Relaxed structures: ZnSO4

In ZnSO4, every Zn atom was replaced by Be or Hg. Each began in the structure of ZnSO4, and the atoms and the lattice relaxed within its symmetry.

ZnSO4 (F-43m), unstable to distortion according to a learned potential, relaxed in r2SCAN (our DFT code):
{"group": "F-43m", "cell": {"a": 7.789}, "sites": [["O", "16e", 0.1086, 0.1086, 0.1086], ["S", "4a", 0, 0, 0], ["Zn", "4c", 0.25, 0.25, 0.25]]}

ZnSO4 (F-43m), unstable to distortion according to a learned potential, relaxed in r2SCAN+rVV10 (our DFT code):
{"group": "F-43m", "cell": {"a": 7.776}, "sites": [["O", "16e", 0.1087, 0.1087, 0.1087], ["S", "4a", 0, 0, 0], ["Zn", "4c", 0.25, 0.25, 0.25]]}

ZnSO4 (F-43m), unstable to distortion according to a learned potential, relaxed in PBE+D3(BJ) (CP2K):
{"group": "F-43m", "cell": {"a": 7.883}, "sites": [["O", "16e", 0.1089, 0.1089, 0.1089], ["S", "4a", 0, 0, 0], ["Zn", "4c", 0.25, 0.25, 0.25]]}

BeSO4 (F-43m), unstable to distortion according to a learned potential, relaxed in r2SCAN (our DFT code):
{"group": "F-43m", "cell": {"a": 7.074}, "sites": [["Be", "4c", 0.25, 0.25, 0.25], ["O", "16e", 0.119, 0.119, 0.119], ["S", "4a", 0, 0, 0]]}

BeSO4 (F-43m), unstable to distortion according to a learned potential, relaxed in r2SCAN+rVV10 (our DFT code):
{"group": "F-43m", "cell": {"a": 7.064}, "sites": [["Be", "4c", 0.25, 0.25, 0.25], ["O", "16e", 0.1191, 0.1191, 0.1191], ["S", "4a", 0, 0, 0]]}

HgSO4 (F-43m), unstable to distortion according to a learned potential, relaxed in r2SCAN (our DFT code):
{"group": "F-43m", "cell": {"a": 8.432}, "sites": [["Hg", "4c", 0.25, 0.25, 0.25], ["O", "16e", 0.1006, 0.1006, 0.1006], ["S", "4a", 0, 0, 0]]}

HgSO4 (F-43m), unstable to distortion according to a learned potential, relaxed in r2SCAN+rVV10 (our DFT code):
{"group": "F-43m", "cell": {"a": 8.415}, "sites": [["Hg", "4c", 0.25, 0.25, 0.25], ["O", "16e", 0.1008, 0.1008, 0.1008], ["S", "4a", 0, 0, 0]]}

HgSO4 (F-43m), unstable to distortion according to a learned potential, relaxed in PBE+D3(BJ) (CP2K):
{"group": "F-43m", "cell": {"a": 8.538}, "sites": [["Hg", "4c", 0.25, 0.25, 0.25], ["O", "16e", 0.101, 0.101, 0.101], ["S", "4a", 0, 0, 0]]}
